Relaxed structures: In2GaAlAs4

Superlattices of In2GaAlAs4 and In2GaAlP4 were built with (001) interfaces. Each has n planes of As and then n of P, and n was varied. Indices refer to the conventional cell of the ordered crystal (Pmm2). On the tetragonal axes of the simpler crystal in which Al and Ga aren't told apart, (001) is of the type {001}. Each stands free: its atoms and lattice relaxed, so the two kinds of layer share one in-plane lattice. The two pure crystals are given unstrained, in the same structure.

In2GaAlAs2P2 (Pmm2), 1 + 1 superlattice, relaxed in PBE (VASP):
{"group": "Pmm2", "cell": {"a": 4.109, "b": 8.277, "c": 5.862}, "sites": [["Al", "1b", 0, 0.5, 0.9905], ["As", "2g", 0, 0.2511, 0.2283], ["Ga", "1a", 0, 0, 0.9928], ["In", "2h", 0.5, 0.2501, 0.5094], ["P", "1c", 0.5, 0, 0.7694], ["P", "1d", 0.5, 0.5, 0.772]]}

In2GaAlAs2P2 (Pmm2), 2 + 2 superlattice, relaxed in PBE (VASP):
{"group": "Pmm2", "cell": {"a": 4.124, "b": 8.251, "c": 11.717}, "sites": [["Al", "1b", 0, 0.5, 0.4999], ["Al", "1b", 0, 0.5, 0.9996], ["As", "1c", 0.5, 0, 0.8802], ["As", "1d", 0.5, 0.5, 0.8814], ["As", "2g", 0, 0.2511, 0.1192], ["Ga", "1a", 0, 0, 0.0003], ["Ga", "1a", 0, 0, 0.5001], ["In", "2h", 0.5, 0.2505, 0.7405], ["In", "2h", 0.5, 0.2506, 0.2595], ["P", "1c", 0.5, 0, 0.3895], ["P", "1d", 0.5, 0.5, 0.3914], ["P", "2g", 0, 0.2509, 0.6096]]}
